Trigonal TlVF6 from first principles

This crystal was modelled from TlTaF6 (R-3m) by replacing Ta by V.

How was it computed?
The geometry is from HSE06 (our DFT code, 420 eV cutoff) under symmetry constraints. Single-point runs followed with G0W0@r2SCAN (VASP). Values from r2SCAN (our DFT code) follow a separate relaxation.

Computing times, on virtual CPUs of a shared AMD EPYC server
Method | k-points | One run
HSE06 (our DFT code) | 5×5×5 | 33 s on 2 CPUs
HSE06 (VASP) | 3×3×3 | not given
r2SCAN (our DFT code) | 5×5×5 | 21 s on 1 CPU
MGGAC (VASP) | 5×5×5 | not given
mBJ (VASP) | 5×5×5 | not given
DD-RSH-CAM (our DFT code) | 3×3×3 | 39 s on 1 CPU
G0W0@r2SCAN (VASP) | 4×4×4 | not given
One run is the wall time to compute the 8-atom cell from scratch, at fixed geometry with those k-points, plus any analysis of its bands, orbitals and charges, which differs between methods. One run of DD-RSH-CAM (our DFT code) leaves out the run for its permittivity. Semilocal runs correct the energies, forces and stresses of HSE06 (VASP) for a coarse k-mesh, and a single run's time leaves them out.

The G0W0@r2SCAN gap is rough, as its basis and k-mesh aren't fully converged. Spin-orbit coupling is left out of the properties listed below, though the crystal holds Tl.

Where are the atoms?
The crystal is trigonal (R-3m). Its primitive cell in extended XYZ format, in Å:
8
Lattice="3.8772 2.2385 2.6011 -3.8772 2.2385 2.6011 0 -4.477 2.6011" pbc="T T T"
F 1.245 -0.719 4.935
F -1.245 0.719 2.869
F 0 1.438 4.935
F 0 -1.438 2.869
F -1.245 -0.719 4.935
F 1.245 0.719 2.869
V 0 0 3.902
Tl 0 0 0

What does the calculation predict?
Method | Band gap (eV) | Formation energy (eV/atom) | Volume per atom (Å³) | Harmonic-mean electron mass (m_e)
HSE06 | 3.68 | −2.666 | 16.93 | n/a
G0W0@r2SCAN | 6.24 | n/a | n/a | n/a
r2SCAN | 2.10 | −2.787 | 15.40 | 2.934

In HSE06 the gap is direct. Local-orbital LDA in the program SIESTA disagrees on the volume per atom, giving 13.61 Å³. QSGW in the program VASP has no result, as its cycles of GW didn't settle. The Bethe-Salpeter method G0W0+BSE in the program VASP has no result, as it failed a test of convergence.

What has been measured?
A sample of this composition has been made, with a cell that fits R-3 (quoted by Mazej et al., 2007).

What is known of its stability?
At 0 K, HSE06 finds no imaginary vibration at the zone centre, though the hybrid HSE06 in the program VASP finds a vibration that is very soft or unstable.